RbAgPtF6 (P312)

The starting structure is a calculated one from the Alexandria database (agm005070537).

Method
We optimised the atoms and lattice with plane-wave r2SCAN in VASP, keeping the symmetry. We then ran the hybrid HSE06 (VASP) on the result. For comparison we relaxed it with PBEsol (VASP).

Computing times, on virtual CPUs of a shared AMD EPYC server
Method | k-points | One run
r2SCAN (VASP) | 5×5×5 | not given
PBEsol (VASP) | 5×5×5 | not given
rSCAN (Quantum ESPRESSO) | 5×5×5 | 5.3 min on 8 CPUs
TASK (VASP) | 5×5×5 | not given
DD-r2SCANH (VASP) | 3×3×3 | not given
HSE06 (VASP) | 3×3×3 | not given
HSE06+BSE (VASP) | 5×5×5 | not given
One run is the wall time to compute the 9-atom cell from scratch, at fixed geometry with those k-points, plus any analysis of its bands, orbitals and charges, which differs between methods. One run of DD-r2SCANH (VASP) leaves out the run for its permittivity. Semilocal runs correct the energies, forces and stresses of HSE06 (VASP) for a coarse k-mesh, and a single run's time leaves them out. The time of a method with +BSE in its name includes its semilocal bands and screening, but not the run whose gap it borrows.

Spin-orbit coupling is left out of the properties listed below, though the crystal holds Pt. The HSE06 k-mesh is coarse, which can put its gap about 0.05 eV off.

Structure
data_RbAgPtF6
_symmetry_space_group_name_H-M 'P312'
_symmetry_Int_Tables_number 149
_cell_length_a 6.025
_cell_length_b 6.025
_cell_length_c 5.481
_cell_angle_alpha 90
_cell_angle_beta 90
_cell_angle_gamma 120
loop_
_atom_site_label
_atom_site_fract_x
_atom_site_fract_y
_atom_site_fract_z
F1 0.6603 0.0594 0.303
Rb1 0 0 0
Ag1 0.3333 0.6667 0.5
Pt1 0.6667 0.3333 0.5

Properties
Band gap (eV): r2SCAN gives 2.44, HSE06 gives 4.07, PBEsol gives 2.11
Formation energy (eV/atom): r2SCAN gives −1.886, PBEsol gives −1.683
Volume per atom (Å³): r2SCAN gives 19.14, PBEsol gives 19.05
Mean static permittivity: PBEsol gives 5.8
Bulk modulus (GPa): r2SCAN gives 24, PBEsol gives 24
Long-wavelength refractive index: PBEsol gives 1.58

In r2SCAN the gap is nearly direct; the conduction edge is mainly Pt d and F p. The hybrid DD-r2SCANH in the program VASP disagrees on the band gap, giving 6.67 eV. TASK in the program GPAW has no result, as it didn't converge within the allowed steps. Excitons were added by the Bethe-Salpeter equation (HSE06+BSE, in VASP), on r2SCAN bands moved rigidly to the gap of HSE06. In tests, such excitons' binding energies lay 10 to 90% above those of published calculations. The ions are held still. In a polar crystal their screening weakens the real binding, at times severalfold if it is well under 1 eV. HSE06's gap is often 1 to 3 eV too narrow in a wide-gap crystal, and about 1 eV in a thin film, which puts the excitons too low by as much, and an index up to 15% too high. In HSE06+BSE, the lowest direct exciton's binding energy is 3.81 eV and the lowest bright exciton's energy is 1.91 eV. The binding energy counts from the smallest direct gap, and that exciton is dark or weak.

Stability
At 0 K, PBEsol finds no imaginary vibration at the zone centre, though the machine-learned potential PET-MAD-S 1.6 finds a vibration that is very soft or unstable.